Relaxed structures: In3S4

A uniaxial stress strained In3S4 along [001]. Positive strain is tensile. The atoms and the rest of the lattice relaxed, so that the only stress is the imposed one.

In3S4 (Fd-3m), -0.5% uniaxial strain along [001], relaxed in r2SCAN (VASP):
{"group": "I4_1/amd", "origin": 2, "cell": {"a": 7.832, "c": 10.998}, "sites": [["In", "4a", 0, 0.25, 0.875], ["In", "8d", 0, 0, 0.5], ["S", "16h", 0, 0.0174, 0.2577]]}

In3S4 (Fd-3m), -0.5% uniaxial strain along [001], relaxed in PBEsol (Quantum ESPRESSO):
{"group": "I4_1/amd", "origin": 2, "cell": {"a": 7.781, "c": 10.925}, "sites": [["In", "4a", 0, 0.25, 0.875], ["In", "8d", 0, 0, 0.5], ["S", "16h", 0, 0.018, 0.2579]]}

In3S4 (Fd-3m), +0.5% uniaxial strain along [001], relaxed in r2SCAN (VASP):
{"group": "I4_1/amd", "origin": 2, "cell": {"a": 7.799, "c": 11.108}, "sites": [["In", "4a", 0, 0.25, 0.875], ["In", "8d", 0, 0, 0.5], ["S", "16h", 0, 0.0162, 0.2591]]}

In3S4 (Fd-3m), +0.5% uniaxial strain along [001], relaxed in PBEsol (Quantum ESPRESSO):
{"group": "I4_1/amd", "origin": 2, "cell": {"a": 7.748, "c": 11.035}, "sites": [["In", "4a", 0, 0.25, 0.875], ["In", "8d", 0, 0, 0.5], ["S", "16h", 0, 0.0166, 0.2594]]}

In3S4 (Fd-3m), +1% uniaxial strain along [001], relaxed in r2SCAN (VASP):
{"group": "I4_1/amd", "origin": 2, "cell": {"a": 7.783, "c": 11.163}, "sites": [["In", "4a", 0, 0.25, 0.875], ["In", "8d", 0, 0, 0.5], ["S", "16h", 0, 0.0156, 0.2597]]}

In3S4 (Fd-3m), +1% uniaxial strain along [001], relaxed in PBEsol (Quantum ESPRESSO):
{"group": "I4_1/amd", "origin": 2, "cell": {"a": 7.731, "c": 11.09}, "sites": [["In", "4a", 0, 0.25, 0.875], ["In", "8d", 0, 0, 0.5], ["S", "16h", 0, 0.016, 0.2601]]}

In3S4 (Fd-3m), +1% uniaxial strain along [001], other dimensions held, relaxed in r2SCAN (VASP):
{"group": "I4_1/amd", "origin": 2, "cell": {"a": 7.816, "c": 11.163}, "sites": [["In", "4a", 0, 0.25, 0.875], ["In", "8d", 0, 0, 0.5], ["S", "16h", 0, 0.0163, 0.2595]]}

In3S4 (Fd-3m), +1% uniaxial strain along [001], other dimensions held, relaxed in PBEsol (Quantum ESPRESSO):
{"group": "I4_1/amd", "origin": 2, "cell": {"a": 7.764, "c": 11.09}, "sites": [["In", "4a", 0, 0.25, 0.875], ["In", "8d", 0, 0, 0.5], ["S", "16h", 0, 0.0167, 0.2598]]}
